NbRuCoAl (P4mm)

NbRuCoAl was modelled from NbRuRhAl (P4mm; itself made from RuAl by substitution) by replacing Rh by Co.

Method
VASP relaxed the cell in PBE, with PBE PAW potentials (Al, Co, Nb_sv, Ru_pv), a 450 eV cutoff, Gaussian smearing of 0.1 eV. A copy was also relaxed with the machine-learned potential MACE-MPA-0.

Computing times, on virtual CPUs of a shared server
Method | k-points | One run
PBE (VASP) | 13×13×6 | 43 s on 1 CPU
MACE-MPA-0 | n/a | under 1 s on 1 CPU
One run is the wall time to compute the 4-atom cell from scratch, at fixed geometry with those k-points, plus any analysis of its bands, orbitals and charges, which differs between methods.

The properties listed below are for a state with no moment on Co. The plasma energy is the unscreened one, from the bands' slopes on the Fermi surface, which was sampled on a fine grid of its own, and not on the k-mesh. It is not the plasmon's energy, which is shifted by transitions between bands. Among metals that have been measured, Drude fits to optical data mostly come within 10% of such values for simple and noble metals. They are up to about 40% lower for transition metals and their compounds, and lower still for strongly correlated ones. The mean over directions is a root mean square, and can be far from the value in any one direction: here the values in the basal plane and along c differ by a factor of up to 1.8. The product ρλ of resistivity and mean free path follows from the Fermi surface alone, which was sampled on a fine grid of its own, and not on the k-mesh. It assumes one mean free path λ for all electrons, and gives neither ρ nor λ by itself. The smaller it is, the less resistivity a thin film's or wire's surfaces add. As a guide to real films it is rough: among metals that have been measured, fits to resistivity against thickness match it for some, and are larger for most, at times tenfold. The mean over directions is a harmonic one, and can be far from the value in any one direction: here the values in the basal plane and along c differ by a factor of up to 3.8.

Properties
Method | Formation energy (eV/atom) | Volume per atom (Å³) | Drude plasma energy (mean over directions), in eV | Resistivity times mean free path, ρλ (mean over directions), in 10⁻¹⁶ Ω m²
PBE | −0.428 | 14.03 | 3.73 | 11.4
MACE-MPA-0 | −0.434 | 14.12 | n/a | n/a

It has no band gap in PBE, and the states at the Fermi level are mainly Co d, Nb d and Ru d.

Stability
At 0 K, PBE finds no imaginary vibration at the zone centre.

Structure
The crystal is tetragonal, P4mm (No. 99), with a = 3.094 Å, c = 5.863 Å. Its sites are Al 1a (0, 0, 0.007); Nb 1a (0, 0, 0.489); Ru 1b (1/2, 1/2, 0.757); Co 1b (1/2, 1/2, 0.246).